Relaxed structures: Sr2Au4AlSn3

One point defect at a time was put into Sr2Au4AlSn3: Sr vacancy; Au vacancy (site 2 of 3). The perfect cell has 30 atoms. Its lattice was held, and the atoms relaxed.

Sr2Au4AlSn3 (P-4m2), relaxed in r2SCAN:
{"group": "P-4m2", "cell": {"a": 4.583, "c": 11.409}, "sites": [["Al", "1c", 0.5, 0.5, 0.5], ["Au", "1a", 0, 0, 0], ["Au", "1b", 0.5, 0.5, 0], ["Au", "2g", 0, 0.5, 0.3736], ["Sn", "1d", 0, 0, 0.5], ["Sn", "2g", 0, 0.5, 0.1351], ["Sr", "2g", 0, 0.5, 0.7538]]}

Sr2Au4AlSn3 (P-4m2), relaxed in PBEsol:
{"group": "P-4m2", "cell": {"a": 4.54, "c": 11.368}, "sites": [["Al", "1c", 0.5, 0.5, 0.5], ["Au", "1a", 0, 0, 0], ["Au", "1b", 0.5, 0.5, 0], ["Au", "2g", 0, 0.5, 0.3724], ["Sn", "1d", 0, 0, 0.5], ["Sn", "2g", 0, 0.5, 0.1354], ["Sr", "2g", 0, 0.5, 0.7536]]}

A neutral Sr vacancy in Sr2Au4AlSn3 (P-4m2), 30-atom cell, relaxed in r2SCAN:
29
Lattice="-4.583 -4.583 0 -9.166 4.583 0 0 0 -11.4088" pbc="T T T"
Au -6.875 -2.292 -11.336
Au -4.583 0 -11.337
Sn -2.174 -0.118 -9.907
Sn -6.992 0.118 -9.907
Sn -11.458 0 -9.736
Sr -4.617 -2.265 -8.607
Sr -4.549 2.265 -8.607
Au -6.827 -0.04 -7.187
Au -2.339 0.04 -7.187
Au -11.458 0 -7.038
Al -6.875 -2.292 -5.713
Al -2.271 -2.264 -5.716
Sn -0.056 -0.055 -5.749
Sn -4.583 0 -5.683
Sn -9.11 0.055 -5.749
Al -6.895 2.264 -5.716
Au -9.16 -2.256 -4.295
Au -4.589 -2.327 -4.295
Au -9.166 2.292 -4.194
Sr -11.458 0 -2.859
Sr -6.897 0.022 -2.799
Sr -2.269 -0.022 -2.799
Sn -4.634 -2.243 -1.564
Sn -4.532 2.243 -1.564
Sn -9.166 2.292 -1.448
Au -9.27 -0.064 -0.03
Au -13.645 0.064 -0.03
Au -11.521 2.19 -0.034
Au -6.811 2.393 -0.034

A neutral Sr vacancy in Sr2Au4AlSn3 (P-4m2), 30-atom cell, relaxed in PBEsol:
29
Lattice="-4.5403 -4.5403 0 -9.0806 4.5403 0 0 0 -11.3675" pbc="T T T"
Au -6.81 -2.27 -11.28
Au -4.54 0 -11.283
Sn -2.145 -0.129 -9.868
Sn -6.936 0.129 -9.868
Sn -11.351 0 -9.695
Sr -4.58 -2.239 -8.578
Sr -4.501 2.239 -8.578
Au -6.762 -0.038 -7.175
Au -2.319 0.038 -7.175
Au -11.351 0 -7.027
Al -6.81 -2.27 -5.689
Al -2.261 -2.245 -5.692
Sn -9.025 0.046 -5.726
Sn -4.54 0 -5.658
Sn -0.056 -0.046 -5.726
Al -6.819 2.245 -5.692
Au -4.549 -2.304 -4.258
Au -9.071 -2.237 -4.258
Au -9.081 2.27 -4.179
Sr -11.351 0 -2.851
Sr -6.835 0.025 -2.791
Sr -2.245 -0.025 -2.791
Sn -4.6 -2.214 -1.559
Sn -4.48 2.214 -1.559
Sn -9.081 2.27 -1.46
Au -9.188 -0.062 -0.037
Au -13.514 0.062 -0.037
Au -11.413 2.163 -0.043
Au -6.748 2.377 -0.043

A neutral Au vacancy (site 2 of 3) in Sr2Au4AlSn3 (P-4m2), 30-atom cell, relaxed in r2SCAN:
{"group": "C222", "cell": {"a": 6.481, "b": 19.444, "c": 11.409}, "sites": [["Al", "2d", 0, 0, 0.5], ["Al", "4h", 0, 0.3335, 0.5], ["Au", "2b", 0, 0.5, 0], ["Au", "4g", 0, 0.1652, 0], ["Au", "4g", 0, 0.333, 0], ["Au", "4k", 0.25, 0.25, 0.6251], ["Au", "8l", 0.2487, 0.4168, 0.3695], ["Sn", "2c", 0, 0.5, 0.5], ["Sn", "4h", 0, 0.1653, 0.5], ["Sn", "4k", 0.25, 0.25, 0.8655], ["Sn", "8l", 0.2409, 0.0801, 0.1274], ["Sr", "4k", 0.25, 0.25, 0.2448], ["Sr", "8l", 0.2451, 0.4161, 0.7552]]}

A neutral Au vacancy (site 2 of 3) in Sr2Au4AlSn3 (P-4m2), 30-atom cell, relaxed in PBEsol:
{"group": "C222", "cell": {"a": 6.421, "b": 19.263, "c": 11.368}, "sites": [["Al", "2d", 0, 0, 0.5], ["Al", "4h", 0, 0.3334, 0.5], ["Au", "2b", 0, 0.5, 0], ["Au", "4g", 0, 0.1664, 0], ["Au", "4g", 0, 0.336, 0], ["Au", "4k", 0.25, 0.25, 0.6272], ["Au", "8l", 0.2491, 0.4168, 0.3678], ["Sn", "2c", 0, 0.5, 0.5], ["Sn", "4h", 0, 0.1654, 0.5], ["Sn", "4k", 0.25, 0.25, 0.8664], ["Sn", "8l", 0.2307, 0.0773, 0.1266], ["Sr", "4k", 0.25, 0.25, 0.2433], ["Sr", "8l", 0.2406, 0.4154, 0.7537]]}
